Relaxed structures: Be3Zn3S4Se2

Films of Be3Zn3S4Se2 with (010) faces were cut to different thicknesses. Each has the bulk's composition, and bare surfaces. Indices refer to the conventional cell of the ordered crystal (Cm). On the hexagonal axes of the simpler crystal in which S and Se aren't told apart, (010) is of the type {11-20}. The in-plane lattice was held at the bulk's, and all atoms relaxed.

The (010) surface of Be3Zn3S4Se2 (Cm), 5.6 Å film, relaxed in PBE (VASP):
12
Lattice="6.453 0 0 -2.1448 6.0803 0 0 0 16.7343" pbc="T T F"
S 4.826 1.717 6.357
Se 0.819 4.915 6.43
Zn -1.307 3.914 6.809
Be 3.063 0.952 6.982
Zn 5.939 1.105 8.367
S 1.797 1.893 8.367
Be 1.744 4.124 8.367
S 3.717 4.844 8.367
Be 3.063 0.952 9.753
Zn -1.307 3.914 9.925
Se 0.819 4.915 10.304
S 4.826 1.717 10.377

The (010) surface of Be3Zn3S4Se2 (Cm), 11.2 Å film, relaxed in PBE (VASP):
24
Lattice="6.453 0 0 -2.1448 6.0803 0 0 0 22.3193" pbc="T T F"
S 4.837 1.693 6.294
Se 0.853 4.885 6.484
Zn -1.256 3.851 6.871
Be 3.127 0.918 7.054
Zn 6.043 1.055 8.195
Be 1.813 4.057 8.346
S 1.848 1.859 8.395
S 3.768 4.809 8.375
S 4.856 1.759 10.138
Be 2.86 1.106 10.176
Se 0.786 4.888 10.244
Zn 4.917 4.084 10.286
Zn 5.989 1.044 12.033
Se 1.859 1.847 12.075
Be 1.787 4.146 12.143
S 3.784 4.799 12.182
S 4.841 1.769 13.944
S 0.776 4.899 13.924
Be 2.885 1.017 13.974
Zn 4.97 4.095 14.124
Be 2.055 3.958 15.265
Zn -0.184 0.811 15.448
Se 1.925 1.845 15.836
S 3.765 4.733 16.026

The (010) surface of Be3Zn3S4Se2 (Cm), 16.8 Å film, relaxed in PBE (VASP):
36
Lattice="6.453 0 0 -2.1448 6.0803 0 0 0 27.9042" pbc="T T F"
S 4.847 1.672 6.295
Se 0.863 4.872 6.489
Zn -1.245 3.832 6.853
Be 3.137 0.905 7.063
Zn 6.055 1.042 8.201
S 3.777 4.796 8.347
S 1.861 1.846 8.41
Be 1.822 4.045 8.353
S 4.875 1.743 10.146
Be 2.878 1.091 10.191
Zn 4.935 4.067 10.238
Se 0.801 4.874 10.258
Zn 6.011 1.031 12.055
Se 1.874 1.841 12.099
S 3.791 4.795 12.115
Be 1.805 4.137 12.178
Be 2.92 0.988 13.952
S 4.871 1.754 13.952
Zn -1.424 4.085 13.952
S 0.814 4.886 13.952
Be 1.805 4.137 15.726
Zn 6.011 1.031 15.849
Se 1.874 1.841 15.805
S 3.791 4.795 15.789
Se 0.801 4.874 17.646
Be 2.878 1.091 17.714
Zn 4.935 4.067 17.666
S 4.875 1.743 17.758
S 1.861 1.846 19.494
Be 1.822 4.045 19.551
S 3.777 4.796 19.557
Zn 6.055 1.042 19.703
Be 3.137 0.905 20.842
Zn -1.245 3.832 21.051
Se 0.863 4.872 21.415
S 4.847 1.672 21.609
